Hexagonal LiNa2H6 from first principles

This crystal was built from LiAg2F6 (P321) by replacing F by H, then replacing Ag by Na.

We optimised the atoms and lattice with plane-wave PBEsol in VASP, keeping the symmetry. For comparison we relaxed it with the machine-learned potential PET-OMat-S.

Computing times, on virtual CPUs of a shared server
Method | k-points | One run
PBEsol (VASP) | 8×8×7 | 23 s on 1 CPU
PET-OMat-S | n/a | under 1 s on 1 CPU
One run is the wall time to compute the 9-atom cell from scratch, at fixed geometry with those k-points, plus any analysis of its bands, orbitals and charges, which differs between methods.

An atom moved by 1.2 Å as the cell relaxed, so its bonds may not be those that it was built with. The cell's proportions changed by 44% as it relaxed. A machine-learned potential finds that this structure, once disturbed, distorts and gains at least 452 meV per atom. The density of states is a broadened average over interpolated bands, and can be 20% or more from the value at the Fermi level itself.

Property | Method and value
Formation energy (eV/atom) | PBEsol gives 0.327, PET-OMat-S gives 0.354
Volume per atom (Å³) | PBEsol gives 9.71, PET-OMat-S gives 10.01
Density of states at E_F (states/eV per atom) | PBEsol gives 0.26

It has no band gap in PBEsol, and the states at the Fermi level are mainly H s.

At 0 K, PET-OMat-S finds it unstable, with imaginary vibration at the zone centre (down to 2745i cm⁻¹). In PBEsol it is unstable against its elements.

Hexagonal, P-62m (No. 189), with a = 5.382 Å, c = 3.483 Å
Li 1a (0, 0, 0)
H 3f (0, 0.6737, 0), 3g (0, 0.1224, 1/2)
Na 2d (1/3, 2/3, 1/2)